Relaxed structures: Hg3S2Se

Hydrostatic pressure was applied to Hg3S2Se. The atoms and the lattice relaxed at each pressure.

Hg3S2Se (P3m1), at 2 GPa, relaxed in PBE (Quantum ESPRESSO):
{"group": "P3m1", "cell": {"a": 4.246, "c": 10.43}, "sites": [["Hg", "1a", 0, 0, 0.9894], ["Hg", "1b", "1/3", "2/3", 0.3426], ["Hg", "1c", "2/3", "1/3", 0.6668], ["S", "1a", 0, 0, 0.7447], ["S", "1c", "2/3", "1/3", 0.4202], ["Se", "1b", "1/3", "2/3", 0.0863]]}

Hg3S2Se (P3m1), at 4 GPa, relaxed in PBE (Quantum ESPRESSO):
{"group": "P3m1", "cell": {"a": 4.199, "c": 10.321}, "sites": [["Hg", "1a", 0, 0, 0.9889], ["Hg", "1b", "1/3", "2/3", 0.343], ["Hg", "1c", "2/3", "1/3", 0.6669], ["S", "1a", 0, 0, 0.7443], ["S", "1c", "2/3", "1/3", 0.4201], ["Se", "1b", "1/3", "2/3", 0.0867]]}

Hg3S2Se (P3m1), at 6 GPa, relaxed in PBE (Quantum ESPRESSO):
{"group": "P3m1", "cell": {"a": 4.159, "c": 10.227}, "sites": [["Hg", "1a", 0, 0, 0.9885], ["Hg", "1b", "1/3", "2/3", 0.3433], ["Hg", "1c", "2/3", "1/3", 0.667], ["S", "1a", 0, 0, 0.744], ["S", "1c", "2/3", "1/3", 0.4201], ["Se", "1b", "1/3", "2/3", 0.0872]]}
